Relaxed structures: TiMo2ReS8

In TiMo2ReS8, one S atom in 16 (next to 2 Mo and 1 Ti) was replaced by N, P or Se. All runs used one cell of 24 atoms, in which the atoms and the lattice relaxed.

N substituting for S (next to 2 Mo and 1 Ti) in TiMo2ReS8 (Pmm2), 1 in 16, relaxed in PBE+D3(BJ):
24
Lattice="0 -6.3662 0 5.4825 3.1831 0.0185 0.0405 0 11.6635" pbc="T T T"
Mo 1.773 -3.307 0.067
Ti 4.609 -1.592 0.059
Mo 1.773 0.124 0.067
Ti 4.498 1.592 0.068
N 0.919 -4.775 1.018
S 3.631 -3.178 1.605
S 0.927 -1.592 1.569
S 3.631 -0.005 1.605
S 1.852 -3.185 4.315
S 4.634 -1.592 4.291
S 1.852 0.002 4.315
S 4.624 1.592 4.286
Mo 3.717 -3.186 5.846
Re 0.926 -1.592 5.836
Mo 3.717 0.003 5.846
Re 0.936 -4.775 5.854
S 1.848 -3.175 7.375
S 4.608 -1.592 7.414
S 1.848 -0.008 7.375
S 4.613 1.592 7.42
S 0.953 -4.775 10.009
S 3.673 -3.182 10.192
S 0.958 -1.592 10.23
S 3.673 -0.001 10.192

P substituting for S (next to 2 Mo and 1 Ti) in TiMo2ReS8 (Pmm2), 1 in 16, relaxed in PBE+D3(BJ):
24
Lattice="0 -6.3488 0 5.5214 3.1744 -0.0017 -0.0036 0 11.6405" pbc="T T T"
Mo 1.845 -3.182 0.027
Mo 1.845 0.008 0.027
Ti 4.584 1.587 0.019
P 0.975 -4.762 1.602
S 3.707 -3.166 1.554
S 0.945 -1.587 1.561
S 3.707 -0.008 1.554
S 4.614 -1.587 4.239
S 4.604 1.587 4.246
S 1.808 -3.188 4.261
S 1.808 0.014 4.261
Re 0.888 -4.762 5.815
Mo 3.681 -3.17 5.805
Re 0.9 -1.587 5.803
Mo 3.681 -0.005 5.805
S 1.814 -3.172 7.339
S 1.814 -0.002 7.339
S 4.6 -1.587 7.368
S 4.608 1.587 7.356
S 0.927 -4.762 10.117
S 3.68 -3.189 10.092
S 0.925 -1.587 10.134
S 3.68 0.015 10.092
Ti 4.577 -1.587 11.609

Se substituting for S (next to 2 Mo and 1 Ti) in TiMo2ReS8 (Pmm2), 1 in 16, relaxed in PBE+D3(BJ):
24
Lattice="0 -6.388 0 5.5424 3.194 -0.0017 -0.0037 0 11.7398" pbc="T T T"
S 3.712 -3.193 1.524
S 0.943 -1.597 1.496
S 3.712 -0.001 1.524
Se 0.94 -4.791 1.64
S 4.62 -1.597 4.331
S 4.625 1.597 4.328
S 1.825 -3.191 4.367
S 1.825 -0.003 4.367
Re 0.892 -4.791 5.882
Mo 3.71 -3.194 5.884
Re 0.893 -1.597 5.887
Mo 3.71 0 5.884
S 1.824 -3.196 7.405
S 4.626 -1.597 7.438
S 1.824 0.002 7.405
S 4.625 1.597 7.438
S 0.937 -4.791 10.221
S 3.703 -3.197 10.151
S 0.931 -1.597 10.183
S 3.703 0.003 10.151
Mo 1.881 -3.172 11.71
Ti 4.547 -1.597 11.701
Mo 1.881 -0.022 11.71
Ti 4.568 1.597 11.707
